Relaxed structures: In4Ga3P2As5

In In4Ga3P2As5, every P atom was replaced by N or Sb. Each began in the structure of In4Ga3P2As5, and the atoms and the lattice relaxed within its symmetry.

In4Ga3P2As5 (R3m), relaxed in r2SCAN:
{"group": "R3m", "cell": {"a": 4.14, "c": 71.47}, "sites": [["As", "3a", 0, 0, 0.1402], ["As", "3a", 0, 0, 0.2864], ["As", "3a", 0, 0, 0.5692], ["As", "3a", 0, 0, 0.7133], ["As", "3a", 0, 0, 0.8576], ["Ga", "3a", 0, 0, 0.1059], ["Ga", "3a", 0, 0, 0.535], ["Ga", "3a", 0, 0, 0.6791], ["In", "3a", 0, 0, 0.2497], ["In", "3a", 0, 0, 0.3938], ["In", "3a", 0, 0, 0.8206], ["In", "3a", 0, 0, 0.9669], ["P", "3a", 0, 0, 0.0028], ["P", "3a", 0, 0, 0.4296]]}

In4Ga3P2As5 (R3m), relaxed in PBEsol:
{"group": "R3m", "cell": {"a": 4.127, "c": 71.253}, "sites": [["As", "3a", 0, 0, 0.1425], ["As", "3a", 0, 0, 0.2867], ["As", "3a", 0, 0, 0.4308], ["As", "3a", 0, 0, 0.7136], ["As", "3a", 0, 0, 0.8599], ["Ga", "3a", 0, 0, 0.321], ["Ga", "3a", 0, 0, 0.4651], ["Ga", "3a", 0, 0, 0.8942], ["In", "3a", 0, 0, 0.0329], ["In", "3a", 0, 0, 0.1794], ["In", "3a", 0, 0, 0.6062], ["In", "3a", 0, 0, 0.7502], ["P", "3a", 0, 0, 0.5704], ["P", "3a", 0, 0, 0.9972]]}

In4Ga3N2As5 (R3m), unstable to distortion according to a learned potential, relaxed in PBEsol:
{"group": "R3m", "cell": {"a": 3.948, "c": 69.434}, "sites": [["As", "3a", 0, 0, 0.1355], ["As", "3a", 0, 0, 0.2901], ["As", "3a", 0, 0, 0.5699], ["As", "3a", 0, 0, 0.7128], ["As", "3a", 0, 0, 0.856], ["Ga", "3a", 0, 0, 0.1002], ["Ga", "3a", 0, 0, 0.5349], ["Ga", "3a", 0, 0, 0.6777], ["In", "3a", 0, 0, 0.2529], ["In", "3a", 0, 0, 0.3963], ["In", "3a", 0, 0, 0.8183], ["In", "3a", 0, 0, 0.9737], ["N", "3a", 0, 0, 0.0045], ["N", "3a", 0, 0, 0.4273]]}

In4Ga3Sb2As5 (R3m), relaxed in PBEsol:
{"group": "R3m", "cell": {"a": 4.27, "c": 73.173}, "sites": [["As", "3a", 0, 0, 0.1436], ["As", "3a", 0, 0, 0.2834], ["As", "3a", 0, 0, 0.5685], ["As", "3a", 0, 0, 0.7135], ["As", "3a", 0, 0, 0.8587], ["Ga", "3a", 0, 0, 0.1102], ["Ga", "3a", 0, 0, 0.5349], ["Ga", "3a", 0, 0, 0.68], ["In", "3a", 0, 0, 0.2474], ["In", "3a", 0, 0, 0.3926], ["In", "3a", 0, 0, 0.8227], ["In", "3a", 0, 0, 0.9624], ["Sb", "3a", 0, 0, 0.001], ["Sb", "3a", 0, 0, 0.4311]]}
